AuInSe2 (I-42d)

AuInSe2 was derived from AgInSe2 (I-42d) by replacing Ag by Au.

How was it computed?
The geometry is from PBEsol (VASP, 450 eV cutoff) under symmetry constraints. Values from the machine-learned potential PET-MAD-S 1.6+D3(BJ), r2SCAN (VASP) and TM (VASP) follow a separate relaxation.

Computing times, on virtual CPUs of a shared Intel Xeon server
Method | k-points | One run
PBEsol (VASP) | 5×5×5 | 1.7 min on 1 CPU
r2SCAN (VASP) | 5×5×5 | 2.5 min on 2 CPUs
TM (VASP) | 5×5×5 | 75 s on 6 CPUs
HSE06 (VASP) | 3×3×3 | 5.5 min on 16 CPUs
M06-SX (VASP) | 3×3×3 | 9.5 min on 16 CPUs
PET-MAD-S 1.6+D3(BJ) | n/a | under 1 s on 1 CPU
One run is the wall time to compute the 8-atom cell from scratch, at fixed geometry with those k-points, plus any analysis of its bands, orbitals and charges, which differs between methods. Semilocal runs correct the energies, forces and stresses of HSE06 (VASP) and M06-SX (VASP) for a coarse k-mesh, and a single run's time leaves them out.

A machine-learned potential finds that this structure, once disturbed, distorts and gains at least 42 meV per atom. TM is Tao and Mo's meta-GGA, which comes from an expansion of the density matrix.

Where are the atoms?
The crystal is tetragonal (I-42d). Its primitive cell in extended XYZ format, in Å:
8
Lattice="-3.0052 3.0052 6.0038 3.0052 -3.0052 6.0038 3.0052 3.0052 -6.0038" pbc="T T T"
Se 1.503 1.547 4.503
Se 1.547 -1.503 7.505
Se 1.503 1.458 -1.501
Se 1.458 4.508 1.501
Au 0 3.005 3.002
Au 0 0 0
In 3.005 0 3.002
In 0 0 6.004

In has 4 Se at 2.63 Å; Au has 4 Se at 2.58 Å.

What does the calculation predict?
Property | Method and value
Formation energy (eV/atom) | PBEsol gives −0.254, PET-MAD-S 1.6+D3(BJ) gives −0.344, r2SCAN gives −0.379, TM gives −0.168
Volume per atom (Å³) | PBEsol gives 27.11, PET-MAD-S 1.6+D3(BJ) gives 26.96, r2SCAN gives 27.64, TM gives 27.26
Highest TO phonon at Γ (cm⁻¹) | PBEsol gives 200, PET-MAD-S 1.6+D3(BJ) gives 211, r2SCAN gives 203

It has no band gap in PBEsol.

What is known of its stability?
At 0 K, PBEsol finds a vibration that is very soft or unstable.